Hexagonal ScZrSnN from first principles

This crystal was modelled from ScTiSnN (P-6m2) by replacing Ti by Zr.

r2SCAN: meta-GGA DFT (our DFT code), gave the structure
PBEsol: plane-wave DFT (our DFT code), relaxed for itself

Computing times, on virtual CPUs of a shared AMD EPYC server
Method | k-points | One run
r2SCAN (our DFT code) | 13×13×3 | 54 s on 1 CPU
PBEsol (our DFT code) | 13×13×3 | 35 s on 1 CPU
rSCAN (VASP) | 13×13×3 | not given
HSE06 (our DFT code) | 11×11×3 | 44 s on 6 CPUs
HISS (our DFT code) | 11×11×3 | 59 s on 6 CPUs
One run is the wall time to compute the 8-atom cell from scratch, at fixed geometry with those k-points, plus any analysis of its bands, orbitals and charges, which differs between methods.

The resistivity is only the part that phonons cause in a perfect, ordered crystal, by the Boltzmann equation with harmonic phonons and no thermal expansion. In tests, half of 74 compounds measured 1.1 to 2 times r2SCAN's value, or 1.2 to 2.1 times PBEsol's, in part from their defects. A quarter measured more, carbides often several times as much, and a few about a third less than was computed. The mean over directions is the inverse of the mean conductivity, and is near a polycrystal's value.

Formation energy (eV/atom): r2SCAN gives −1.349, PBEsol gives −1.370
Volume per atom (Å³): r2SCAN gives 17.04, PBEsol gives 16.63
Resistivity from phonons at 300 K (mean over directions), in μΩ cm: r2SCAN gives 27.5, PBEsol gives 23.5
Bulk modulus (GPa): PBEsol gives 134

It has no band gap in r2SCAN, and the states at the Fermi level are mainly Zr d and Sc d. It has none in HSE06 or HISS either.

At 0 K, r2SCAN finds no imaginary vibration in a supercell of 400 atoms.

The crystal is hexagonal (P-6m2). Its primitive cell in JSON:
{"lattice_angstrom": [[3.287, 0.0, 0.0], [-1.6435, 2.8466, 0.0], [0.0, 0.0, 14.5686]], "species": ["N", "N", "Sc", "Sc", "Zr", "Zr", "Sn", "Sn"], "fractional": [[0.6667, 0.3333, 0.2562], [0.6667, 0.3333, 0.7438], [0.0, 0.0, 0.3336], [0.0, 0.0, 0.6664], [0.3333, 0.6667, 0.1649], [0.3333, 0.6667, 0.8351], [0.0, 0.0, 0.0], [0.3333, 0.6667, 0.5]]}